Relaxed structures: WTiO4

A uniaxial stress strained WTiO4 along [001]. Positive strain is tensile. Indices refer to the conventional cell of the ordered crystal (Cmmm). On the tetragonal axes of the simpler crystal in which Ti and W aren't told apart, [001] is of the type <001>. The atoms and the rest of the lattice relaxed, so that the only stress is the imposed one.

WTiO4 (Cmmm), +0.75% uniaxial strain along [001], relaxed in LDA:
{"group": "Cmmm", "cell": {"a": 6.558, "b": 6.774, "c": 2.836}, "sites": [["O", "4g", 0.2041, 0, 0], ["O", "4j", 0, 0.2915, 0.5], ["Ti", "2d", 0, 0, 0.5], ["W", "2b", 0, 0.5, 0]]}

WTiO4 (Cmmm), +1.5% uniaxial strain along [001], relaxed in LDA:
{"group": "Cmmm", "cell": {"a": 6.543, "b": 6.757, "c": 2.857}, "sites": [["O", "4g", 0.2035, 0, 0], ["O", "4j", 0, 0.2922, 0.5], ["Ti", "2d", 0, 0, 0.5], ["W", "2b", 0, 0.5, 0]]}

WTiO4 (Cmmm), +2.25% uniaxial strain along [001], relaxed in LDA:
{"group": "Cmmm", "cell": {"a": 6.529, "b": 6.739, "c": 2.878}, "sites": [["O", "4g", 0.2028, 0, 0], ["O", "4j", 0, 0.2929, 0.5], ["Ti", "2d", 0, 0, 0.5], ["W", "2b", 0, 0.5, 0]]}

WTiO4 (Cmmm), +2.25% uniaxial strain along [001], other dimensions held, relaxed in LDA:
{"group": "Cmmm", "cell": {"a": 6.571, "b": 6.791, "c": 2.878}, "sites": [["O", "4g", 0.2033, 0, 0], ["O", "4j", 0, 0.2933, 0.5], ["Ti", "2d", 0, 0, 0.5], ["W", "2b", 0, 0.5, 0]]}
